Relaxed structures from a DFT study of Sb on Ga's site in GaP (F-43m)

They can include metastable forms and reference structures, such as a clean host or a free molecule. Learned potentials proposed many of the starting structures, and made any amorphous part.

A periodic cell (Ga26P27Sb, charge +2), relaxed in r2SCAN:
54
Lattice="-8.178 0 8.178 0 8.178 8.178 -8.178 8.178 0" pbc="T T T"
Ga -2.774 2.775 0.043
Ga -5.419 5.418 0.06
Ga -5.442 2.716 2.736
Ga -2.73 5.431 2.732
Ga -2.755 0.046 2.758
Ga -0.042 2.771 2.771
Ga -8.114 5.415 2.763
Ga -5.404 8.114 2.776
P -4.085 4.074 4.092
P -6.809 6.81 4.117
P -9.531 9.534 4.104
Ga -5.42 0.042 5.419
Ga -2.732 2.716 5.449
Ga -8.134 2.776 5.401
Ga -0.058 5.419 5.419
Ga -2.777 8.118 5.4
Ga -5.444 5.429 5.451
Ga -10.898 5.477 5.46
Ga -8.175 8.179 5.469
Ga -5.469 10.903 5.466
P -6.822 4.098 6.824
P -9.537 6.819 6.819
P -4.109 6.812 6.814
P -12.256 9.532 6.826
P -6.815 9.54 6.818
P -9.54 12.241 6.815
Ga -5.407 2.772 8.138
Ga -2.757 5.418 8.122
Sb -8.183 0.04 8.173
Ga -8.178 5.471 8.178
Ga -10.888 8.178 8.18
Ga -5.467 8.18 8.176
Ga -8.177 10.89 8.179
P -9.533 4.098 9.534
P -12.243 6.811 9.545
P -6.817 6.82 9.537
P -9.539 9.539 9.539
P -4.099 9.533 9.534
P -6.81 12.238 9.545
P -14.894 9.616 9.64
P -12.259 12.283 9.559
P -9.595 14.916 9.606
Ga -5.46 5.476 10.896
Ga -8.18 8.179 10.886
Ga -10.891 10.903 10.886
P -9.542 6.813 12.245
P -6.822 9.532 12.255
P -12.269 9.572 12.265
P -14.976 12.281 12.274
P -9.563 12.283 12.258
P -12.265 14.99 12.264
P -9.641 9.628 14.887
P -14.932 14.919 14.936
P -12.276 12.282 14.974

A periodic cell (Ga26P27Sb), relaxed in r2SCAN:
54
Lattice="-8.178 0 8.178 0 8.178 8.178 -8.178 8.178 0" pbc="T T T"
Ga -2.66 2.666 0.034
Sb -7.828 7.822 0.349
Ga -2.837 0.051 2.785
P -4.119 4.139 4.06
P -6.844 6.864 4.066
P -9.574 9.58 4.08
Ga -5.393 0.053 5.343
Ga -2.747 2.788 5.429
Ga -5.478 5.5 5.424
Ga -8.208 8.216 5.442
Ga -8.145 2.668 5.516
Ga -10.894 5.439 5.462
Ga -2.654 8.158 5.524
Ga -5.426 10.899 5.474
P -6.812 4.122 6.807
P -9.548 6.834 6.809
P -4.11 6.825 6.821
P -12.273 9.582 6.78
P -6.833 9.557 6.813
P -9.557 12.317 6.802
Ga -5.407 2.811 8.147
Ga -10.914 8.217 8.149
Ga -2.799 5.434 8.179
Ga -8.184 5.473 8.172
Ga -5.471 8.194 8.178
Ga -8.199 10.937 8.157
P -9.548 4.121 9.544
P -6.816 6.818 9.542
P -12.286 6.862 9.512
P -9.543 9.558 9.524
P -4.128 9.572 9.543
P -6.857 12.339 9.499
P -12.255 12.254 9.57
P -14.85 9.784 9.678
P -9.827 14.893 9.726
Ga -8.206 2.808 10.946
Ga -10.93 5.499 10.88
Ga -5.453 5.456 10.903
Ga -13.584 8.235 10.948
Ga -8.179 8.195 10.887
Ga -10.883 10.901 10.93
Ga -5.494 10.979 10.862
Ga -8.234 13.628 10.944
P -9.534 6.823 12.248
P -6.812 9.572 12.229
P -12.195 9.536 12.339
P -9.522 12.216 12.334
P -14.963 12.252 12.281
P -12.264 14.972 12.272
Ga -8.177 5.432 13.561
P -14.804 14.893 14.712
P -12.198 12.214 15.011
P -9.397 9.408 15.136
Ga -13.585 13.623 16.301

A periodic cell (Ga26P27Sb, charge -2), relaxed in r2SCAN:
54
Lattice="-8.178 0 8.178 0 8.178 8.178 -8.178 8.178 0" pbc="T T T"
Ga -5.501 2.792 2.708
Ga -8.199 5.546 2.717
Ga -2.788 0.157 2.832
P -6.8 6.868 4.047
P -4.097 4.129 4.07
P -9.501 9.63 4.079
Ga -5.429 0.012 5.438
Ga -2.721 2.758 5.441
Ga -5.49 5.48 5.441
Ga -8.176 8.204 5.42
Ga -8.181 2.653 5.534
P -6.8 4.075 6.814
P -9.532 6.826 6.786
P -4.111 6.838 6.781
P -12.272 9.574 6.792
P -6.796 9.561 6.792
P -9.518 12.283 6.766
Ga -2.594 5.619 8.101
Ga -10.902 8.21 8.139
Ga -8.176 10.925 8.139
Ga -10.869 2.711 8.163
Ga -8.162 5.463 8.153
Ga -5.447 8.191 8.171
Ga -13.634 10.894 8.233
Sb -8.556 15.553 8.309
P -15.058 9.52 9.417
P -12.229 12.273 9.434
P -9.532 4.104 9.527
P -12.28 6.844 9.499
P -6.793 6.813 9.538
P -9.53 9.56 9.517
P -4.116 9.601 9.544
P -6.846 12.335 9.498
P -10.3 14.476 10.305
Ga -8.099 2.727 10.822
Ga -13.672 8.266 10.819
Ga -10.907 5.492 10.868
Ga -8.166 8.196 10.887
Ga -10.906 10.954 10.877
Ga -13.548 13.612 10.857
P -12.249 9.537 12.221
P -14.951 12.251 12.2
P -9.527 6.823 12.252
P -6.808 9.553 12.267
P -9.474 12.176 12.317
P -12.275 15.002 12.292
Ga -10.906 8.202 13.621
Ga -13.596 10.909 13.585
Ga -16.303 13.599 13.553
Ga -10.868 13.607 13.578
P -14.906 14.947 14.847
P -12.226 12.242 14.973
P -9.517 9.437 15.073
Ga -13.599 13.634 16.285

A periodic cell (Ga26P27Sb, charge -2, atomic moments summing to 0.9 μB), relaxed in r2SCAN:
54
Lattice="-8.178 0 8.178 0 8.178 8.178 -8.178 8.178 0" pbc="T T T"
Ga -2.783 0.125 2.755
P -6.812 6.846 4.05
P -4.083 4.121 4.058
P -9.519 9.597 4.063
Ga -2.709 2.765 5.439
Ga -5.461 5.481 5.43
Ga -8.18 8.196 5.419
P -6.799 4.081 6.782
P -9.539 6.818 6.777
P -4.072 6.839 6.785
P -12.265 9.562 6.77
P -6.799 9.557 6.785
P -9.514 12.305 6.789
Ga -8.154 5.46 8.138
Ga -10.902 8.207 8.133
Ga -2.707 5.488 8.152
Ga -5.435 8.191 8.159
Ga -13.652 10.861 8.171
Ga -8.167 10.925 8.151
Sb -8.56 15.7 8.586
P -9.526 4.106 9.513
P -12.269 6.84 9.498
P -6.792 6.816 9.522
P -15.03 9.513 9.459
P -9.53 9.555 9.514
P -4.085 9.599 9.498
P -12.296 12.214 9.469
P -6.804 12.304 9.495
P -10.34 14.413 10.288
Ga -8.125 2.727 10.841
Ga -8.181 13.683 10.845
Ga -10.893 5.493 10.866
Ga -13.644 8.236 10.85
Ga -8.154 8.201 10.882
Ga -10.903 10.934 10.888
Ga -5.464 10.938 10.866
Ga -13.58 13.618 10.873
P -9.517 6.833 12.25
P -12.252 9.537 12.242
P -14.98 12.269 12.23
P -6.786 9.552 12.251
P -9.475 12.213 12.277
P -12.288 15.009 12.275
Ga -10.862 8.229 13.629
Ga -13.602 10.923 13.593
Ga -8.181 10.857 13.636
Ga -10.887 13.613 13.562
Ga -16.293 13.659 13.607
Ga -13.625 16.332 13.618
P -14.961 15.039 14.944
P -9.469 9.501 15.021
P -12.238 12.269 14.97
Ga -10.85 10.901 16.291
Ga -13.622 13.659 16.274

A periodic cell (Ga26P27Sb, charge -4), relaxed in r2SCAN:
54
Lattice="-8.178 0 8.178 0 8.178 8.178 -8.178 8.178 0" pbc="T T T"
Ga -8.171 10.858 2.753
P -4.118 4.139 4.093
P -6.866 6.825 4.069
P -9.607 9.549 4.113
Ga -2.747 2.78 5.485
Ga -5.504 5.487 5.472
Ga -8.226 8.185 5.459
Ga -5.995 0.415 5.984
P -6.856 4.088 6.843
P -9.597 6.797 6.816
P -4.1 6.821 6.841
P -6.852 9.548 6.834
P -9.552 12.312 6.816
P -12.294 9.629 6.858
Ga -8.225 5.453 8.215
Ga -10.986 8.168 8.179
Ga -5.486 8.179 8.208
Ga -8.229 10.938 8.204
Ga -2.758 10.854 8.168
Ga -10.898 13.643 8.25
Ga -13.696 10.886 8.264
P -12.345 6.812 9.525
P -15.129 9.512 9.498
P -9.564 9.509 9.549
P -12.28 12.223 9.524
P -6.844 12.314 9.523
P -9.579 4.064 9.572
P -6.829 6.794 9.594
P -4.138 9.547 9.587
P -9.605 15.072 9.574
Ga -10.911 5.521 10.89
Ga -13.707 8.242 10.852
Ga -10.934 10.876 10.92
Ga -5.514 10.958 10.898
Ga -13.62 13.531 10.906
Ga -8.276 13.642 10.869
Ga -10.956 16.322 10.934
Ga -8.198 8.172 10.975
P -12.2 14.845 12.193
P -9.546 6.809 12.329
P -12.299 9.505 12.282
P -6.874 9.632 12.285
P -15.056 12.237 12.282
P -9.537 12.219 12.268
Ga -13.638 10.918 13.63
Ga -10.913 13.53 13.612
Ga -10.877 8.238 13.689
Ga -8.281 10.881 13.689
Ga -16.165 13.825 13.771
P -13.785 14.637 13.767
P -9.517 9.496 15.122
P -12.279 12.228 15.05
Sb -15.85 15.582 15.832
Ga -13.782 13.819 16.136

A periodic cell (Ga26P27Sb, charge -3, atomic moments summing to 0.5 μB), relaxed in r2SCAN:
54
Lattice="-8.178 0 8.178 0 8.178 8.178 -8.178 8.178 0" pbc="T T T"
Ga -2.812 0.169 2.8
P -6.801 6.848 4.041
P -4.084 4.119 4.062
P -9.509 9.614 4.065
Ga -2.712 2.748 5.442
Ga -5.471 5.485 5.439
Ga -8.171 8.19 5.404
P -6.797 4.065 6.784
P -9.533 6.815 6.771
P -4.066 6.838 6.777
P -6.791 9.548 6.779
P -12.276 9.557 6.782
P -9.527 12.273 6.781
Ga -8.147 5.453 8.133
Ga -10.904 8.197 8.133
Ga -8.158 10.919 8.14
Ga -2.611 5.596 8.167
Ga -5.419 8.185 8.154
Ga -13.651 10.862 8.217
Sb -8.606 15.418 8.561
P -15.075 9.485 9.409
P -12.257 12.241 9.442
P -9.526 4.104 9.513
P -12.284 6.831 9.492
P -6.786 6.815 9.521
P -9.525 9.547 9.509
P -4.086 9.61 9.501
P -6.804 12.281 9.505
P -10.458 14.444 10.432
Ga -8.101 2.714 10.815
Ga -13.672 8.262 10.823
Ga -8.2 13.772 10.781
Ga -10.896 5.495 10.864
Ga -8.156 8.193 10.887
Ga -10.9 10.943 10.878
Ga -5.468 10.933 10.87
Ga -13.563 13.609 10.864
P -12.244 9.533 12.224
P -9.451 12.22 12.249
P -14.976 12.258 12.216
P -9.52 6.825 12.259
P -6.797 9.55 12.26
P -12.31 15.001 12.303
Ga -10.873 13.6 13.548
Ga -10.854 8.252 13.646
Ga -13.594 10.913 13.58
Ga -8.216 10.851 13.647
Ga -16.3 13.622 13.603
Ga -13.653 16.333 13.646
P -12.227 12.253 14.963
P -14.976 14.995 14.951
P -9.437 9.47 15.062
Ga -10.832 10.887 16.277
Ga -13.624 13.621 16.272

A periodic cell (Ga26P27Sb, charge -1, atomic moments summing to 0.5 μB), relaxed in r2SCAN:
54
Lattice="-8.178 0 8.178 0 8.178 8.178 -8.178 8.178 0" pbc="T T T"
Sb -7.82 7.586 0.343
Ga -5.483 2.801 2.696
Ga -2.833 0.082 2.798
Ga -8.22 5.448 2.785
P -4.099 4.144 4.08
P -6.835 6.847 4.094
P -9.565 9.593 4.098
Ga -5.379 0.086 5.347
Ga -8.205 2.69 5.521
Ga -2.715 2.813 5.463
Ga -5.466 5.498 5.455
Ga -8.199 8.214 5.45
P -6.816 4.112 6.809
P -9.545 6.833 6.811
P -4.093 6.836 6.835
P -12.255 9.594 6.794
P -6.827 9.564 6.82
P -9.526 12.357 6.831
Ga -13.564 5.442 8.136
Ga -10.836 2.687 8.152
Ga -5.456 2.761 8.161
Ga -8.181 5.468 8.177
Ga -2.789 5.457 8.222
Ga -10.905 8.211 8.16
Ga -5.456 8.208 8.191
Ga -8.182 10.945 8.175
P -9.547 4.109 9.541
P -12.26 6.843 9.523
P -6.816 6.829 9.541
P -9.536 9.563 9.531
P -4.11 9.598 9.543
P -6.838 12.343 9.517
P -14.911 9.636 9.617
P -12.291 12.239 9.557
P -9.849 14.867 9.831
Ga -8.195 2.755 10.896
Ga -10.899 5.496 10.892
Ga -5.455 5.46 10.903
Ga -13.598 8.194 10.936
Ga -8.166 8.207 10.903
Ga -10.901 10.907 10.923
P -6.815 9.598 12.248
P -14.978 12.235 12.242
P -9.523 6.836 12.267
P -12.219 9.53 12.314
P -9.539 12.222 12.322
P -12.272 14.996 12.264
Ga -8.135 5.455 13.567
Ga -13.611 10.906 13.633
Ga -10.906 13.628 13.628
Ga -10.831 8.204 13.708
P -14.689 14.855 14.678
P -12.209 12.218 14.996
P -9.412 9.45 15.124

A periodic cell (Ga26P27Sb, charge -1, atomic moments summing to 0.4 μB), relaxed in r2SCAN:
54
Lattice="-8.178 0 8.178 0 8.178 8.178 -8.178 8.178 0" pbc="T T T"
Ga -5.466 2.846 2.691
Ga -2.821 0.146 2.822
Ga -8.224 5.472 2.79
P -4.075 4.178 4.078
P -6.828 6.862 4.089
P -9.535 9.633 4.107
Ga -5.33 0.115 5.333
Ga -10.885 5.469 5.435
Ga -8.168 2.698 5.512
Ga -2.685 2.855 5.468
Ga -5.454 5.516 5.453
Ga -8.179 8.239 5.451
P -6.8 4.119 6.808
P -9.527 6.849 6.803
P -4.083 6.853 6.835
P -12.222 9.622 6.788
P -6.805 9.596 6.816
P -9.499 12.401 6.834
Ga -13.553 5.476 8.108
Ga -10.827 2.715 8.16
Ga -5.463 2.739 8.164
Ga -8.157 5.49 8.17
Ga -2.786 5.47 8.229
Ga -10.878 8.239 8.154
Ga -5.438 8.237 8.187
Ga -8.162 10.981 8.171
Sb -8.017 15.741 8.376
P -9.522 4.127 9.532
P -12.241 6.859 9.504
P -6.789 6.85 9.537
P -14.969 9.57 9.548
P -9.51 9.593 9.528
P -4.098 9.63 9.544
P -12.294 12.229 9.546
P -6.827 12.391 9.512
P -9.911 14.862 9.9
Ga -8.159 2.76 10.875
Ga -10.875 5.52 10.882
Ga -5.431 5.472 10.896
Ga -13.608 8.198 10.899
Ga -8.141 8.234 10.895
Ga -10.895 10.916 10.919
P -6.782 9.621 12.237
P -14.96 12.25 12.233
P -9.499 6.859 12.257
P -12.229 9.53 12.288
P -9.522 12.218 12.322
P -12.246 15.018 12.251
Ga -8.097 5.49 13.565
Ga -13.589 10.926 13.619
Ga -10.84 8.201 13.679
P -14.662 14.922 14.668
P -12.19 12.24 14.984
P -9.431 9.465 15.093

A periodic cell (Ga26P27Sb, charge -1, atomic moments summing to 0.5 μB), relaxed in r2SCAN:
54
Lattice="-8.178 0 8.178 0 8.178 8.178 -8.178 8.178 0" pbc="T T T"
Ga -2.745 2.794 0.049
Ga -5.431 2.723 2.722
Ga -8.145 5.462 2.69
Ga -10.895 8.157 2.756
P -4.066 4.09 4.087
P -6.795 6.81 4.067
P -9.513 9.534 4.085
Ga -8.097 2.792 5.398
Ga -13.569 8.159 5.431
Ga -8.159 8.157 5.445
Ga -5.429 5.468 5.45
Ga -2.654 8.149 5.494
Ga -10.88 10.901 5.453
P -6.759 4.083 6.817
P -9.522 6.781 6.806
P -4.076 6.804 6.831
P -12.244 9.532 6.818
P -6.796 9.529 6.809
P -9.519 12.279 6.809
Ga -8.154 5.427 8.171
Ga -13.634 5.462 8.177
Ga -10.883 8.155 8.17
Ga -5.439 8.17 8.182
Ga -13.634 10.86 8.21
Ga -8.165 10.899 8.168
Ga -10.919 13.598 8.194
P -12.263 6.811 9.535
P -6.783 6.785 9.542
P -15.014 9.485 9.492
P -9.521 9.527 9.535
P -12.253 12.215 9.541
P -6.798 12.268 9.528
P -9.51 4.088 9.569
P -4.062 9.528 9.556
P -9.594 14.939 9.588
Ga -10.883 5.468 10.902
Ga -13.646 8.191 10.865
Ga -8.146 8.165 10.886
Ga -16.3 10.862 10.873
Ga -10.894 10.867 10.932
Ga -13.601 13.588 10.903
P -12.277 9.46 12.235
P -9.485 12.294 12.19
P -9.496 6.804 12.252
P -6.771 9.522 12.262
P -14.968 12.219 12.254
P -12.235 14.958 12.269
Ga -13.581 10.87 13.615
Ga -16.31 13.607 13.593
Ga -10.877 13.563 13.627
P -10.13 10.281 14.372
P -14.915 14.946 14.92
P -12.311 12.294 15.015
Sb -8.645 8.189 15.87

A periodic cell (Ga63P64Sb, charge +2), relaxed in r2SCAN:
128
Lattice="-10.904 0 10.904 0 10.904 10.904 -10.904 10.904 0" pbc="T T T"
Ga -2.778 2.777 0.044
Ga -5.453 5.452 0.015
Ga -8.13 8.129 0.052
Ga -5.463 2.735 2.737
Ga -8.166 5.438 2.739
Ga -2.737 5.46 2.737
Ga -5.439 8.164 2.739
Ga -2.772 0.046 2.773
Ga -0.045 2.776 2.778
Ga -10.851 8.129 2.776
Ga -8.124 10.849 2.782
P -4.089 4.087 4.09
P -6.812 6.81 4.092
P -9.538 9.537 4.112
P -12.265 12.266 4.108
Ga -8.167 2.736 5.441
Ga -2.739 8.164 5.439
Ga -5.452 0.014 5.453
Ga -2.736 2.735 5.464
Ga -5.451 5.449 5.453
Ga -10.889 5.452 5.452
Ga -0.015 5.452 5.453
Ga -13.629 8.182 5.459
Ga -8.164 8.163 5.466
Ga -10.904 10.903 5.476
Ga -5.452 10.888 5.453
Ga -8.18 13.63 5.464
P -6.814 4.087 6.815
P -9.541 6.816 6.82
P -4.09 6.811 6.815
P -12.269 9.537 6.82
P -6.818 9.541 6.819
P -14.989 12.265 6.819
P -9.537 12.268 6.819
P -12.265 14.988 6.82
Ga -8.133 0.047 8.132
Ga -10.86 2.778 8.126
Ga -0.051 8.13 8.13
Ga -2.782 10.851 8.122
Ga -5.441 2.735 8.169
Ga -2.737 5.439 8.168
Ga -13.631 5.465 8.178
Ga -8.167 5.46 8.168
Ga -16.349 8.181 8.179
Ga -10.901 8.181 8.182
Ga -5.464 8.163 8.166
Ga -13.627 10.906 8.182
Ga -8.182 10.902 8.182
Ga -10.906 13.626 8.183
Ga -5.464 13.63 8.18
Ga -8.181 16.348 8.181
P -9.543 4.104 9.543
P -12.27 6.818 9.539
P -6.819 6.816 9.542
P -14.989 9.537 9.539
P -9.541 9.54 9.542
P -4.109 9.538 9.539
P -17.702 12.266 9.544
P -12.266 12.264 9.543
P -6.818 12.269 9.538
P -14.989 14.988 9.544
P -9.538 14.989 9.539
P -12.268 17.699 9.541
Sb -10.907 0.015 10.903
Ga -8.128 2.776 10.861
Ga -10.904 5.476 10.905
Ga -5.452 5.452 10.89
Ga -2.774 8.129 10.855
Ga -13.627 8.181 10.907
Ga -8.181 8.181 10.901
Ga -16.333 10.903 10.904
Ga -10.904 10.903 10.905
Ga -5.475 10.904 10.904
Ga -13.626 13.625 10.902
Ga -8.182 13.626 10.906
Ga -10.904 16.333 10.905
P -12.266 4.104 12.266
P -14.989 6.816 12.267
P -9.538 6.819 12.271
P -17.698 9.538 12.27
P -12.267 9.54 12.267
P -6.819 9.537 12.27
P -14.99 12.268 12.271
P -9.542 12.265 12.266
P -4.106 12.266 12.266
P -17.71 15.002 12.278
P -12.27 14.988 12.27
P -6.818 14.988 12.266
P -14.999 17.712 12.274
P -9.539 17.698 12.269
P -12.338 20.364 12.343
P -20.358 12.343 12.356
Ga -8.178 5.463 13.63
Ga -10.907 8.181 13.627
Ga -5.459 8.182 13.629
Ga -13.627 10.901 13.627
Ga -8.181 10.906 13.627
Ga -16.345 13.63 13.628
Ga -10.902 13.625 13.626
Ga -13.627 16.349 13.627
P -12.267 6.816 14.99
P -14.99 9.541 14.991
P -9.538 9.537 14.989
P -17.71 12.278 15.003
P -12.27 12.269 14.99
P -6.819 12.265 14.99
P -20.435 15.001 15.003
P -14.994 14.997 14.993
P -9.543 14.988 14.99
P -17.717 17.721 14.995
P -12.274 17.712 14.999
P -14.999 20.44 15
Ga -8.179 8.181 16.349
Ga -10.904 10.903 16.332
Ga -13.629 13.631 16.343
Ga -16.357 16.359 16.356
P -12.269 9.539 17.698
P -15.002 12.279 17.71
P -9.543 12.266 17.701
P -17.719 14.996 17.719
P -12.279 15.003 17.709
P -20.438 17.712 17.714
P -14.995 17.721 17.717
P -17.713 20.44 17.713
P -12.356 12.347 20.355
P -15.002 15.002 20.434
P -17.713 17.712 20.438
P -20.372 20.365 20.373

A periodic cell (Ga63P64Sb), relaxed in r2SCAN:
128
Lattice="-10.904 0 10.904 0 10.904 10.904 -10.904 10.904 0" pbc="T T T"
Ga -5.408 5.407 0.011
Ga -2.672 2.664 0.056
Sb -10.654 10.634 0.253
Ga -5.467 2.736 2.735
Ga -2.731 5.46 2.733
Ga -0.011 2.799 2.796
P -4.091 4.091 4.091
P -6.824 6.823 4.08
P -9.561 9.556 4.064
P -12.275 12.268 4.093
Ga -8.169 2.736 5.437
Ga -5.456 5.458 5.447
Ga -8.191 8.19 5.435
Ga -2.728 8.17 5.443
Ga -2.728 2.728 5.458
Ga -10.893 5.407 5.495
Ga -13.623 8.153 5.475
Ga -16.346 10.891 5.463
Ga -10.909 10.906 5.456
Ga -5.41 10.889 5.494
Ga -8.155 13.618 5.473
Ga -10.896 16.343 5.461
P -6.812 4.092 6.812
P -9.538 6.819 6.815
P -4.09 6.814 6.814
P -12.265 9.537 6.821
P -6.821 9.535 6.817
P -14.989 12.268 6.818
P -9.54 12.262 6.821
P -12.269 14.99 6.821
Ga -8.09 0.012 8.076
Ga -10.848 2.665 8.232
Ga -5.445 2.729 8.175
Ga -13.606 5.418 8.202
Ga -8.171 5.461 8.172
Ga -2.724 5.454 8.18
Ga -16.332 8.153 8.185
Ga -10.901 8.177 8.183
Ga -5.461 8.17 8.175
Ga -2.672 10.848 8.232
Ga -13.628 10.905 8.18
Ga -8.178 10.901 8.184
Ga -10.904 13.627 8.182
Ga -5.421 13.606 8.202
Ga -8.155 16.333 8.186
P -9.523 4.101 9.547
P -12.258 6.81 9.55
P -14.986 9.537 9.542
P -9.536 9.535 9.549
P -17.713 12.269 9.532
P -12.263 12.262 9.545
P -14.986 14.99 9.539
P -9.539 14.988 9.544
P -12.266 17.725 9.542
P -6.809 6.806 9.551
P -4.102 9.519 9.552
P -6.812 12.258 9.551
Ga -8.105 2.802 10.89
Ga -10.894 5.454 10.914
Ga -2.804 8.107 10.906
Ga -13.625 8.178 10.907
Ga -8.172 8.172 10.91
Ga -16.351 10.906 10.899
Ga -10.899 10.9 10.908
Ga -5.456 10.894 10.915
Ga -13.626 13.627 10.903
Ga -8.179 13.626 10.908
Ga -16.347 16.343 10.912
Ga -10.905 16.355 10.903
P -17.742 9.556 12.247
P -9.564 17.759 12.244
P -12.26 4.1 12.285
P -14.992 6.819 12.27
P -9.529 6.807 12.279
P -12.259 9.535 12.272
P -6.809 9.528 12.279
P -14.987 12.263 12.268
P -9.535 12.259 12.273
P -4.109 12.262 12.289
P -17.675 15.004 12.291
P -12.263 14.988 12.269
P -6.825 14.997 12.271
P -15.013 17.668 12.291
P -20.289 12.522 12.418
P -12.565 20.293 12.457
Ga -16.372 8.19 13.617
Ga -10.897 8.172 13.635
Ga -13.624 10.901 13.63
Ga -8.171 10.898 13.637
Ga -10.9 13.626 13.629
Ga -19.071 16.348 13.64
Ga -8.198 16.385 13.61
Ga -16.352 19.068 13.642
Ga -19.05 10.938 13.661
Ga -2.828 10.915 13.719
Ga -16.335 13.618 13.652
Ga -13.622 16.334 13.653
Ga -10.958 19.055 13.665
P -12.257 6.806 14.999
P -14.991 9.535 14.987
P -9.529 9.528 14.998
P -17.671 12.256 15.041
P -12.257 12.258 14.996
P -6.807 12.258 15.001
P -20.421 15.004 15.036
P -14.971 14.968 15.022
P -9.536 14.997 14.983
P -17.706 17.7 15.006
P -12.262 17.666 15.045
P -15.018 20.415 15.046
Ga -10.892 10.893 16.352
Ga -13.606 13.606 16.387
Ga -16.341 16.339 16.37
Ga -19.07 19.068 16.36
P -12.255 9.52 17.706
P -9.519 12.262 17.698
P -17.689 14.968 17.74
P -20.421 17.669 17.7
P -14.97 17.685 17.741
P -17.667 20.415 17.695
P -14.939 12.236 17.773
P -12.236 14.933 17.776
Ga -10.9 8.11 19.006
P -20.255 20.298 20.153
P -17.666 17.666 20.45
P -12.166 12.161 20.545
P -14.935 14.933 20.475
Ga -19.045 19.055 21.754

A periodic cell (Ga63P64Sb, charge -2), relaxed in r2SCAN:
128
Lattice="-10.904 0 10.904 0 10.904 10.904 -10.904 10.904 0" pbc="T T T"
Ga -2.711 2.724 0.016
Ga -5.463 2.73 2.733
Ga -2.724 5.449 2.726
Ga -10.907 8.166 2.821
Ga -13.67 10.979 2.854
P -4.092 4.091 4.092
P -6.824 6.822 4.085
P -9.523 9.583 4.07
P -12.227 12.325 4.094
Ga -8.175 2.73 5.449
Ga -8.194 8.197 5.438
Ga -10.908 10.909 5.443
Ga -5.462 10.905 5.442
Ga -5.454 5.459 5.452
Ga -2.723 8.177 5.457
Ga -13.623 13.634 5.455
P -6.814 4.094 6.815
P -9.538 6.812 6.813
P -4.088 6.813 6.821
P -12.265 9.538 6.809
P -6.819 9.536 6.81
P -15 12.269 6.812
P -9.537 12.27 6.814
P -12.266 14.989 6.811
Ga -10.874 2.698 8.241
Ga -8.173 5.461 8.183
Ga -16.353 8.175 8.18
Ga -10.9 8.177 8.174
Ga -5.466 8.175 8.186
Ga -19.05 10.938 8.189
Ga -13.632 10.906 8.166
Ga -8.175 10.905 8.177
Ga -2.744 10.914 8.171
Ga -16.348 13.636 8.181
Ga -10.903 13.629 8.177
Ga -5.449 13.627 8.177
Ga -13.623 16.339 8.181
P -12.265 6.814 9.543
P -6.808 6.802 9.549
P -14.991 9.545 9.54
P -9.534 9.536 9.545
P -4.117 9.555 9.517
P -12.268 12.262 9.54
P -6.81 12.265 9.547
P -14.996 14.991 9.539
P -9.536 14.992 9.541
P -12.244 17.69 9.503
P -9.511 4.093 9.558
P -17.712 12.304 9.558
Ga -2.579 8.319 10.804
Ga -10.896 5.448 10.904
Ga -19.063 8.18 10.883
Ga -13.631 8.179 10.902
Ga -8.164 8.172 10.909
Ga -16.361 10.913 10.901
Ga -10.901 10.902 10.904
Ga -5.448 10.899 10.914
Ga -13.629 13.637 10.901
Ga -8.177 13.63 10.903
Ga -5.451 16.343 10.907
Ga -16.334 16.353 10.937
Ga -10.908 16.354 10.899
Sb -11.389 21.139 10.906
Ga -19.07 13.65 10.979
P -20.469 12.287 12.174
P -14.96 17.734 12.181
P -12.255 4.092 12.277
P -14.996 6.816 12.268
P -9.532 6.811 12.275
P -12.265 9.538 12.273
P -6.803 9.533 12.279
P -17.735 9.563 12.262
P -14.99 12.272 12.269
P -9.536 12.262 12.271
P -4.088 12.276 12.287
P -17.691 15.013 12.274
P -12.267 14.993 12.27
P -6.83 15.001 12.278
P -9.565 17.758 12.258
P -12.919 19.886 12.993
Ga -16.373 8.192 13.618
Ga -10.897 8.175 13.636
Ga -13.631 10.908 13.633
Ga -8.167 10.9 13.636
Ga -19.129 10.996 13.565
Ga -21.725 13.622 13.579
Ga -16.355 13.639 13.639
Ga -10.902 13.635 13.63
Ga -19.056 16.359 13.642
Ga -13.646 16.391 13.608
Ga -8.206 16.383 13.621
Ga -16.287 19.065 13.604
P -12.265 6.81 14.994
P -14.994 9.536 14.991
P -9.535 9.539 15.002
P -17.721 12.262 14.983
P -12.262 12.268 14.999
P -6.815 12.264 15.008
P -20.434 14.995 14.986
P -14.978 15 14.988
P -9.54 14.993 15
P -17.688 17.732 14.984
P -12.246 17.629 15.067
P -15.047 20.458 15.059
Ga -19.075 13.63 16.347
Ga -21.797 16.335 16.34
Ga -13.624 19.07 16.335
Ga -10.904 10.899 16.368
Ga -13.631 13.635 16.362
Ga -10.917 16.294 16.415
Ga -16.347 16.355 16.352
Ga -19.063 19.075 16.352
Ga -16.395 21.782 16.401
P -12.265 9.534 17.729
P -15.007 12.269 17.7
P -9.533 12.269 17.725
P -17.71 14.989 17.718
P -20.426 17.685 17.677
P -14.988 17.714 17.726
P -12.258 14.937 17.78
P -17.739 20.447 17.753
Ga -21.779 19.038 19.039
Ga -19.076 16.35 19.075
Ga -13.63 16.345 19.087
P -20.356 20.373 20.32
P -12.295 12.256 20.443
P -17.706 17.701 20.446
P -14.987 14.981 20.457
